AuAlSe2 (I-42d)

This crystal was built from AgAlTe2 (I-42d) by replacing Ag by Au, then replacing Te by Se.

Method
HSE06: hybrid DFT (our DFT code), gave the structure
r2SCAN: meta-GGA DFT (our DFT code), relaxed for itself
PBEsol+SOC: plane-wave DFT (GPAW), at the HSE06 geometry
SevenNet-l3i5: machine-learned potential, relaxed for itself

Computing times, on virtual CPUs of a shared AMD EPYC server
Method | k-points | One run
HSE06 (our DFT code) | 6×6×6 | 87 s on 6 CPUs
r2SCAN (our DFT code) | 6×6×6 | 72 s on 1 CPU
PBEsol+SOC (GPAW) | 6×6×6 | not given
TASK (GPAW) | 6×6×6 | not given
r2SCAN+D3(BJ) (VASP) | 6×6×6 | not given
DD-r2SCANH (VASP) | 3×3×3 | not given
SevenNet-l3i5 | n/a | under 1 s on 1 CPU
One run is the wall time to compute the 8-atom cell from scratch, at fixed geometry with those k-points, plus any analysis of its bands, orbitals and charges, which differs between methods. One run of DD-r2SCANH (VASP) leaves out the run for its permittivity.

A machine-learned potential finds that this structure, once disturbed, distorts and gains at least 64 meV per atom.

Structure
{"space_group": "I-42d (No. 122)", "abc_angstrom": [5.894, 5.894, 11.182], "angles": [90, 90, 90], "sites": [["Al", "4b", 0, 0, 0.5], ["Au", "4a", 0, 0, 0], ["Se", "8d", 0.25, 0.2189, 0.375]]}

Al has 4 Se at 2.41 Å; Au has 4 Se at 2.62 Å.

Properties
Property | HSE06 | r2SCAN | PBEsol+SOC | SevenNet-l3i5
Band gap (eV) | 1.15 | 0.62 | 0.02 | n/a
Formation energy (eV/atom) | −0.597 | −0.565 | n/a | −0.443
Volume per atom (Å³) | 24.28 | 24.21 | n/a | 25.33
Harmonic-mean electron mass (m_e) | n/a | 0.094 | n/a | n/a
Harmonic-mean hole mass (m_e) | n/a | 0.27 | n/a | n/a
Highest TO phonon at Γ (cm⁻¹) | 353 | 350 | n/a | 290

In HSE06 the gap is direct. TASK in the program GPAW disagrees on the harmonic-mean hole mass, giving 0.48 m_e.

Stability
At 0 K, HSE06 finds a vibration that is very soft or unstable.